Relaxed structures: NaGdSSe

Films of NaGdSSe with (11-20) faces were cut to different thicknesses. Each has the bulk's composition, and bare surfaces. The in-plane lattice was held at the bulk's, and all atoms relaxed.

The (11-20) surface of NaGdSSe (R3m), 4.1 Å film, spin-polarized, relaxed in PBEsol (VASP):
8
Lattice="7.1249 0 0 -2.3072 6.6327 0 0 0 15.0272" pbc="T T F"
Se 3.79 4.854 6.302
S 1.023 1.76 6.524
Na 3.522 0.05 6.729
Gd -1.109 3.284 6.961
Gd -2.263 6.601 8.066
Na 2.369 3.367 8.299
S -0.131 5.077 8.504
Se 4.944 1.538 8.725

The (11-20) surface of NaGdSSe (R3m), 6.1 Å film, spin-polarized, relaxed in PBEsol (VASP):
12
Lattice="7.1249 0 0 -2.3072 6.6327 0 0 0 17.0545" pbc="T T F"
Se 3.887 4.933 6.382
Na 3.421 0.063 6.574
S 0.972 1.676 6.575
Gd -1.054 3.299 6.678
Se 4.818 1.657 8.527
Na 2.394 3.344 8.527
S -0.035 4.919 8.527
Gd -2.257 6.62 8.527
Gd -1.054 3.299 10.376
Na 3.421 0.063 10.48
S 0.972 1.676 10.48
Se 3.887 4.933 10.673

The (11-20) surface of NaGdSSe (R3m), 8.1 Å film, spin-polarized, relaxed in PBEsol (VASP):
16
Lattice="7.1249 0 0 -2.3072 6.6327 0 0 0 19.0817" pbc="T T F"
Se 3.853 4.943 6.347
S 0.984 1.721 6.54
Na 1.199 6.628 6.678
Gd -1.091 3.311 6.795
Gd 0.066 0.008 8.322
Na 2.374 3.333 8.346
Se 4.841 1.663 8.592
S -0.082 4.925 8.569
S 1.072 1.608 10.513
Se 3.688 4.979 10.49
Na 3.528 0.017 10.736
Gd -1.088 3.324 10.76
Gd -2.245 6.627 12.287
Na 2.353 3.311 12.404
S -0.169 5.037 12.542
Se 5.007 1.627 12.735
